FeCoPd2 (Pmmm)

FeCoPd2 was modelled from FeCoPt2 (Pmmm; itself made from FePt by substitution) by replacing Pt by Pd.

The geometry is from PBEsol (VASP, 450 eV cutoff) under symmetry constraints. Single-point runs followed with r2SCAN (VASP). Values from the machine-learned potential SevenNet-0 follow a separate relaxation.

Computing times, on virtual CPUs of a shared server
Method | k-points | One run
PBEsol (VASP) | 13×10×7 | 2.9 min on 1 CPU
r2SCAN (VASP) | 13×10×7 | 4.1 min on 4 CPUs
SevenNet-0 | n/a | under 1 s on 1 CPU
One run is the wall time to compute the 4-atom cell from scratch, at fixed geometry with those k-points, plus any analysis of its bands, orbitals and charges, which differs between methods.

The plasma energy is the unscreened one, from the bands' slopes on the Fermi surface, which was sampled on a fine grid of its own, and not on the k-mesh. It is not the plasmon's energy, which is shifted by transitions between bands. Among metals that have been measured, Drude fits to optical data mostly come within 10% of such values for simple and noble metals. They are up to about 40% lower for transition metals and their compounds, and lower still for strongly correlated ones. The mean over directions is a root mean square. Bulk FeCoPd2 was computed with parallel spins. At its relaxed geometry under PBEsol, the lower of two antiparallel starts ends about 55 meV per magnetic atom higher, and no other order was tried.

data_FeCoPd2
_symmetry_space_group_name_H-M 'Pmmm'
_symmetry_Int_Tables_number 47
_cell_length_a 2.64
_cell_length_b 3.705
_cell_length_c 5.297
_cell_angle_alpha 90
_cell_angle_beta 90
_cell_angle_gamma 90
loop_
_atom_site_label
_atom_site_fract_x
_atom_site_fract_y
_atom_site_fract_z
Fe1 0 0 0.5
Co1 0 0 0
Pd1 0.5 0.5 0.2474

Method | Formation energy (eV/atom) | Spin moment per atom (μB) | Volume per atom (Å³) | Drude plasma energy (mean over directions), in eV
PBEsol | 0.020 | 1.38 | 12.95 | 5.96
SevenNet-0 | 0.032 | n/a | 13.60 | n/a
r2SCAN | n/a | 1.46 | n/a | n/a

It has no band gap in PBEsol, and the states at the Fermi level are mainly Co d, Fe d and Pd d.

At 0 K, SevenNet-0 finds it unstable, with imaginary vibration in a supercell of 64 atoms (down to 32i cm⁻¹).